Relaxed structures: YScIn2N4

One point defect at a time was put into YScIn2N4: N vacancy (next to 2 In and 4 Y); Y-on-Sc antisite. The perfect cell has 32 atoms. Its lattice was held, and the atoms relaxed.

A neutral N vacancy (next to 2 In and 4 Y) in YScIn2N4 (P4/mmm), 32-atom cell, relaxed in PBEsol (Quantum ESPRESSO):
{"group": "I4/mmm", "cell": {"a": 6.607, "c": 18.648}, "sites": [["In", "4e", 0, 0, 0.1255], ["In", "4e", 0, 0, 0.3692], ["In", "8g", 0, 0.5, 0.129], ["N", "2b", 0, 0, 0.5], ["N", "4c", 0, 0.5, 0], ["N", "4d", 0, 0.5, 0.25], ["N", "4e", 0, 0, 0.2453], ["N", "16m", 0.2445, 0.2445, 0.3707], ["Sc", "8f", 0.25, 0.25, 0.25], ["Y", "8h", 0.2467, 0.2467, 0.5]]}

A neutral Y-on-Sc antisite in YScIn2N4 (P4/mmm), 32-atom cell, relaxed in PBEsol (Quantum ESPRESSO):
{"group": "I4/mmm", "cell": {"a": 6.607, "c": 18.648}, "sites": [["In", "16m", 0.249, 0.249, 0.3775], ["N", "4e", 0, 0, 0.1249], ["N", "4e", 0, 0, 0.3796], ["N", "8f", 0.25, 0.25, 0.25], ["N", "8g", 0, 0.5, 0.12], ["N", "8h", 0.2441, 0.2441, 0.5], ["Sc", "2b", 0, 0, 0.5], ["Sc", "4c", 0, 0.5, 0], ["Y", "2a", 0, 0, 0], ["Y", "4d", 0, 0.5, 0.25], ["Y", "4e", 0, 0, 0.2509]]}
